Relaxed structures: MgZn3O4

In MgZn3O4, every O atom was replaced by S or Se. Each began in the structure of MgZn3O4, and the atoms and the lattice relaxed within its symmetry.

MgZn3S4 (Pm-3m), unstable to distortion according to a learned potential, relaxed in PBE (VASP):
{"group": "Pm-3m", "cell": {"a": 5.138}, "sites": [["Mg", "1b", 0.5, 0.5, 0.5], ["S", "1a", 0, 0, 0], ["S", "3c", 0, 0.5, 0.5], ["Zn", "3d", 0, 0, 0.5]]}
